Relaxed structures: Ta2NbSi6

In Ta2NbSi6, one Nb atom in 4 was replaced by V, Zr or Hf. All runs used one cell of 36 atoms, in which the atoms and the lattice relaxed.

V substituting for Nb in Ta2NbSi6 (C222), 1 in 4, relaxed in PBE (VASP):
{"group": "F222", "cell": {"a": 9.566, "b": 13.169, "c": 16.621}, "sites": [["Nb", "4d", 0.25, 0.25, 0.75], ["Nb", "8f", 0, 0.2498, 0.5], ["Si", "8h", 0.25, 0.25, 0.081], ["Si", "8h", 0.25, 0.25, 0.5799], ["Si", "16k", 0.0035, 0.2499, 0.1716], ["Si", "16k", 0.1188, 0.0834, 0.7892], ["Si", "16k", 0.123, 0.0866, 0.2889], ["Si", "16k", 0.1307, 0.0839, 0.9603], ["Si", "16k", 0.1307, 0.0838, 0.4603], ["Ta", "16k", 0.1239, 0.0826, 0.6255], ["Ta", "16k", 0.125, 0.0826, 0.1249], ["V", "4c", 0.25, 0.25, 0.25]]}

V substituting for Nb in Ta2NbSi6 (C222), 1 in 4, relaxed in r2SCAN (VASP):
{"group": "F222", "cell": {"a": 9.526, "b": 13.1, "c": 16.549}, "sites": [["Nb", "4d", 0.25, 0.25, 0.75], ["Nb", "8f", 0, 0.2498, 0.5], ["Si", "8h", 0.25, 0.25, 0.0811], ["Si", "8h", 0.25, 0.25, 0.5797], ["Si", "16k", 0.0041, 0.25, 0.172], ["Si", "16k", 0.1179, 0.0832, 0.7891], ["Si", "16k", 0.1227, 0.0865, 0.2887], ["Si", "16k", 0.1315, 0.0836, 0.9605], ["Si", "16k", 0.1315, 0.0836, 0.4605], ["Ta", "16k", 0.1238, 0.0826, 0.6255], ["Ta", "16k", 0.125, 0.0825, 0.125], ["V", "4c", 0.25, 0.25, 0.25]]}

Zr substituting for Nb in Ta2NbSi6 (C222), 1 in 4, relaxed in PBE (VASP):
{"group": "F222", "cell": {"a": 9.65, "b": 13.252, "c": 16.69}, "sites": [["Nb", "4d", 0.25, 0.25, 0.75], ["Nb", "8f", 0, 0.25, 0.5], ["Si", "8h", 0.25, 0.25, 0.0779], ["Si", "8h", 0.25, 0.25, 0.5793], ["Si", "16k", 0.0023, 0.2498, 0.83], ["Si", "16k", 0.1187, 0.0814, 0.2905], ["Si", "16k", 0.1203, 0.0836, 0.79], ["Si", "16k", 0.1301, 0.0833, 0.4605], ["Si", "16k", 0.1304, 0.0836, 0.9604], ["Ta", "16k", 0.1256, 0.083, 0.1251], ["Ta", "16k", 0.1258, 0.0831, 0.6246], ["Zr", "4c", 0.25, 0.25, 0.25]]}

Zr substituting for Nb in Ta2NbSi6 (C222), 1 in 4, relaxed in r2SCAN (VASP):
{"group": "F222", "cell": {"a": 9.617, "b": 13.184, "c": 16.625}, "sites": [["Nb", "4d", 0.25, 0.25, 0.75], ["Nb", "8f", 0, 0.2499, 0.5], ["Si", "8h", 0.25, 0.25, 0.0776], ["Si", "8h", 0.25, 0.25, 0.579], ["Si", "16k", 0.0022, 0.2499, 0.8297], ["Si", "16k", 0.118, 0.0812, 0.2904], ["Si", "16k", 0.1196, 0.0833, 0.7899], ["Si", "16k", 0.1308, 0.083, 0.4606], ["Si", "16k", 0.1312, 0.0834, 0.9605], ["Ta", "16k", 0.1257, 0.083, 0.1252], ["Ta", "16k", 0.1259, 0.0831, 0.6246], ["Zr", "4c", 0.25, 0.25, 0.25]]}

Hf substituting for Nb in Ta2NbSi6 (C222), 1 in 4, relaxed in PBE (VASP):
{"group": "F222", "cell": {"a": 9.64, "b": 13.244, "c": 16.681}, "sites": [["Hf", "4c", 0.25, 0.25, 0.25], ["Nb", "4d", 0.25, 0.25, 0.75], ["Nb", "8f", 0, 0.2499, 0.5], ["Si", "8h", 0.25, 0.25, 0.078], ["Si", "8h", 0.25, 0.25, 0.5793], ["Si", "16k", 0.0018, 0.2499, 0.8299], ["Si", "16k", 0.119, 0.0817, 0.2906], ["Si", "16k", 0.1203, 0.0835, 0.7901], ["Si", "16k", 0.1301, 0.0833, 0.4606], ["Si", "16k", 0.1304, 0.0836, 0.9604], ["Ta", "16k", 0.1258, 0.0831, 0.6247], ["Ta", "16k", 0.1259, 0.0833, 0.1253]]}

Hf substituting for Nb in Ta2NbSi6 (C222), 1 in 4, relaxed in r2SCAN (VASP):
{"group": "F222", "cell": {"a": 9.603, "b": 13.174, "c": 16.612}, "sites": [["Hf", "4c", 0.25, 0.25, 0.25], ["Nb", "4d", 0.25, 0.25, 0.75], ["Nb", "8f", 0, 0.2499, 0.5], ["Si", "8h", 0.25, 0.25, 0.078], ["Si", "8h", 0.25, 0.25, 0.5791], ["Si", "16k", 0.0014, 0.25, 0.6705], ["Si", "16k", 0.1185, 0.0817, 0.2904], ["Si", "16k", 0.1195, 0.0832, 0.79], ["Si", "16k", 0.1309, 0.083, 0.4607], ["Si", "16k", 0.1312, 0.0833, 0.9605], ["Ta", "16k", 0.1258, 0.083, 0.6247], ["Ta", "16k", 0.126, 0.0833, 0.1253]]}
